Crystal record: B5AlP4As2 (Cm)

This crystal was modelled from Ga5AlP4As2 (Cm; itself made from GaP by substitution) by replacing Ga by B.

PBEsol: plane-wave DFT (our DFT code), gave the structure
HSE06@PBE: hybrid DFT (GPAW), at the PBEsol geometry
MACE-MPA-0: machine-learned potential, relaxed for itself

Computing times, on virtual CPUs of a shared Intel Xeon (Granite Rapids) server
Method | k-points | One run
PBEsol (our DFT code) | 4×4×4 | 43 s on 1 CPU
r2SCAN (our DFT code) | 4×4×4 | 35 s on 1 CPU
HSE06@PBE (GPAW) | 3×3×2 | not given
MACE-MPA-0 | n/a | under 1 s on 1 CPU
One run is the wall time to compute the 12-atom cell from scratch, at fixed geometry with those k-points, plus any analysis of its bands, orbitals and charges, which differs between methods.

The HSE06@PBE k-mesh misses a band edge, which was reached by a step of 0.27 eV along the PBEsol bands. The formation energy's elemental references include orthorhombic P.

Band gap (eV): PBEsol gives 0.61, HSE06@PBE gives 1.43
Formation energy (eV/atom): PBEsol gives −0.176, MACE-MPA-0 gives −0.147
Volume per atom (Å³): PBEsol gives 13.55, MACE-MPA-0 gives 13.54
Mean static permittivity: PBEsol gives 10.5
Bulk modulus (GPa): PBEsol gives 138, MACE-MPA-0 gives 134

In PBEsol the gap is indirect; the valence edge is mainly P p, B p and As p.

At 0 K, PBEsol finds no imaginary vibration at the zone centre.

The crystal is monoclinic (Cm). Its primitive cell in POSCAR format:
B5AlP4As2
1.0
2.9224 -5.0573 0.0082
2.9224 5.0573 0.0082
-1.9327 0 5.4936
Al P B As
1 4 5 2
Direct
0.1729 0.1729 0.4973
0.7073 0.3792 0.13
0.0327 0.0327 0.088
0.579 0.579 0.6343
0.3792 0.7073 0.13
0.3417 0.9975 0.0102
0.8178 0.5009 0.4937
0.6696 0.6696 0.9958
0.5009 0.8178 0.4937
0.9975 0.3417 0.0102
0.2135 0.8378 0.6334
0.8378 0.2135 0.6334